Zr2FeSi2 (C2/m)

The starting structure is a calculated one, made by putting other elements into a structure from the Materials Project or the Crystallography Open Database and relaxing it with the learned potential PET-OMat.

Method
Our DFT code relaxed the cell in r2SCAN, with our DFT code's soft PAW datasets, plane waves to 500 eV, Gaussian smearing of 0.1 eV. A copy was also relaxed with the hybrid HSE06 (our DFT code) and PBEsol (our DFT code).

Computing times, on virtual CPUs of a shared AMD EPYC server
Method | k-points | One run
r2SCAN (our DFT code) | 9×9×4 | 77 s on 1 CPU
r2SCAN (GPAW) | 9×9×4 | not given
PBEsol (our DFT code) | 9×9×4 | 67 s on 1 CPU
MS0 (VASP) | 9×9×4 | not given
r2SCAN (our DFT code, second run) | 9×9×4 | 50 s on 1 CPU
HSE06 (our DFT code) | 9×9×4 | 56 s on 8 CPUs
One run is the wall time to compute the 10-atom cell from scratch, at fixed geometry with those k-points, plus any analysis of its bands, orbitals and charges, which differs between methods.

The properties listed below are for a state with no moment on Fe. HSE06 tends to make a metal's bands too wide and its moments too large, so a GGA is often nearer to measurement. The density of states is a broadened average over interpolated bands, and can be 20% or more from the value at the Fermi level itself. The k-mesh alone can make changes of about 3% in the density of states, so its trend here is hardly resolved.

Structure
{"space_group": "C2/m (No. 12)", "abc_angstrom": [9.867, 3.902, 9.465], "angles": [90, 118.63, 90], "sites": [["Si", "4i", 0.649, 0, 0.0722], ["Si", "4i", 0.5102, 0, 0.3746], ["Fe", "4i", 0.276, 0, 0.123], ["Zr", "4i", 0.001, 0, 0.8277], ["Zr", "4i", 0.1864, 0, 0.6006]]}

Properties
Property | Method and value
Formation energy (eV/atom) | r2SCAN gives −0.785, HSE06 gives −0.673, PBEsol gives −0.930
Volume per atom (Å³) | r2SCAN gives 15.99, HSE06 gives 15.82, PBEsol gives 15.70
Bulk modulus (GPa) | HSE06 gives 171, PBEsol gives 169
Density of states at E_F (states/eV per atom) | r2SCAN gives 0.48, HSE06 gives 0.29, PBEsol gives 0.55
Shear modulus (GPa) | HSE06 gives 114, PBEsol gives 106
Debye temperature from elasticity (K) | HSE06 gives 564, PBEsol gives 543

It has no band gap in r2SCAN, and the states at the Fermi level are mainly Zr d and Fe d. It has none in HSE06 either.

Stability
At 0 K, PBEsol finds no imaginary vibration at the zone centre.